Relaxed structures: NbS2

In a sheet of NbS2, one S atom in 24 was replaced by Cl or Te. All runs used one cell of 36 atoms, in which the atoms and the in-plane lattice relaxed.

Cl substituting for S in a sheet of NbS2, 1 in 24, relaxed in PBEsol:
36
Lattice="0 -11.5786 0 10.0274 5.7893 0 0 0 15.9768" pbc="T T F"
S 3.351 -7.72 6.403
S 1.668 -4.816 6.403
S 4.901 -4.759 6.432
S 3.334 -1.931 6.403
S 6.69 -1.937 6.403
S 10.022 -1.937 6.403
S 8.356 0.834 6.432
S 1.784 1.03 6.432
S 5.017 0.973 6.403
S 8.356 -4.86 6.602
S 6.716 3.878 6.602
S 9.996 3.878 6.602
Nb 6.413 -5.632 7.95
Nb 0.272 0.157 7.95
Nb 8.356 2.581 7.95
Nb 1.649 -8.541 7.996
Nb 3.23 -5.88 7.996
Nb 0.135 -5.841 7.996
Nb 1.757 -2.944 7.979
Nb 5.036 -2.752 7.996
Nb 8.356 -2.796 7.979
Nb 3.455 -0.091 7.996
Nb 6.55 -0.052 7.996
Nb 4.928 2.845 7.979
Cl 8.356 4.824 9.388
S 0.004 -9.619 9.52
S 4.986 -6.766 9.52
S 0.024 -3.878 9.52
S 3.368 -3.875 9.495
S 6.681 -3.83 9.52
S 1.699 -0.976 9.52
S 8.356 -0.935 9.495
S 3.316 1.915 9.495
S 6.661 1.911 9.52
S 1.671 -6.754 9.655
S 5.014 -0.965 9.655

Te substituting for S in a sheet of NbS2, 1 in 24, relaxed in PBEsol:
36
Lattice="0 -11.5486 0 10.0014 5.7743 0 0 0 15.9768" pbc="T T F"
S 3.308 -7.728 6.423
S 1.705 -4.82 6.423
S 5.04 -4.835 6.433
S 3.359 -1.954 6.423
S 6.68 -1.888 6.423
S 9.989 -1.888 6.423
S 1.627 0.939 6.433
S 4.963 0.955 6.423
S 8.334 1.008 6.433
S 8.334 -4.815 6.476
S 6.67 3.851 6.476
S 9.999 3.851 6.476
Nb 1.561 -8.695 7.96
Nb 3.416 -5.849 7.96
Nb 6.697 -5.791 8.006
Nb 0.024 -5.666 7.96
Nb 1.724 -2.92 7.973
Nb 5.107 -2.921 7.96
Nb 8.334 -2.821 7.973
Nb 3.251 -0.075 7.96
Nb 6.644 0.109 7.96
Nb 4.943 2.854 7.973
Nb 8.334 2.921 8.006
Nb 9.972 5.757 8.006
S 4.984 -6.774 9.54
S 1.667 -6.737 9.461
S 3.374 -3.873 9.473
S 0.041 -3.845 9.54
S 6.692 -3.817 9.54
S 9.977 -3.817 9.54
S 1.683 -1 9.54
S 5.001 -0.962 9.461
S 8.334 -0.916 9.473
S 3.294 1.902 9.473
S 6.627 1.929 9.54
Te 8.334 4.812 10.038
